Relaxed structures: GeSiO4

Biaxial strain was applied to GeSiO4 in the (001) plane. Positive strain is tensile. Indices refer to the conventional cell of the ordered crystal (C2). The atoms and the rest of the lattice relaxed, so that the only stress is the imposed one.

GeSiO4 (C2), -0.75% biaxial strain in the (001) plane, relaxed in PBEsol (GPAW):
{"group": "C2", "cell": {"a": 8.844, "b": 4.998, "c": 8.452, "beta": 90.78}, "sites": [["Ge", "4c", 0.1648, 0.4747, 0.0661], ["O", "2a", 0, 0.304, 0], ["O", "2b", 0, 0.4186, 0.5], ["O", "4c", 0.1536, 0.6244, 0.2539], ["O", "4c", 0.1896, 0.733, 0.9256], ["O", "4c", 0.2145, 0.7817, 0.5454], ["Si", "4c", 0.1636, 0.5249, 0.4385]]}

GeSiO4 (C2), +0.75% biaxial strain in the (001) plane, relaxed in PBEsol (GPAW):
{"group": "C2", "cell": {"a": 8.978, "b": 5.073, "c": 8.412, "beta": 90.89}, "sites": [["Ge", "4c", 0.1654, 0.4713, 0.0645], ["O", "2a", 0, 0.3102, 0], ["O", "2b", 0, 0.4383, 0.5], ["O", "4c", 0.1561, 0.6217, 0.2524], ["O", "4c", 0.1954, 0.7251, 0.9241], ["O", "4c", 0.2219, 0.7797, 0.543], ["Si", "4c", 0.1641, 0.528, 0.4388]]}

GeSiO4 (C2), +1.5% biaxial strain in the (001) plane, relaxed in PBEsol (GPAW):
{"group": "C2", "cell": {"a": 9.044, "b": 5.111, "c": 8.393, "beta": 90.99}, "sites": [["Ge", "4c", 0.1658, 0.4711, 0.0638], ["O", "2a", 0, 0.3149, 0], ["O", "2b", 0, 0.4488, 0.5], ["O", "4c", 0.1575, 0.6207, 0.2521], ["O", "4c", 0.198, 0.7232, 0.9239], ["O", "4c", 0.2271, 0.7751, 0.5427], ["Si", "4c", 0.1644, 0.5281, 0.4391]]}

GeSiO4 (C2), +1.5% biaxial strain in the (001) plane, other dimensions held, relaxed in PBEsol (GPAW):
{"group": "C2", "cell": {"a": 9.044, "b": 5.111, "c": 8.434, "beta": 90.9}, "sites": [["Ge", "4c", 0.1656, 0.4724, 0.0642], ["O", "2a", 0, 0.3167, 0], ["O", "2b", 0, 0.4479, 0.5], ["O", "4c", 0.1576, 0.6184, 0.2527], ["O", "4c", 0.1974, 0.7258, 0.9258], ["O", "4c", 0.2269, 0.7742, 0.5419], ["Si", "4c", 0.1644, 0.5269, 0.439]]}
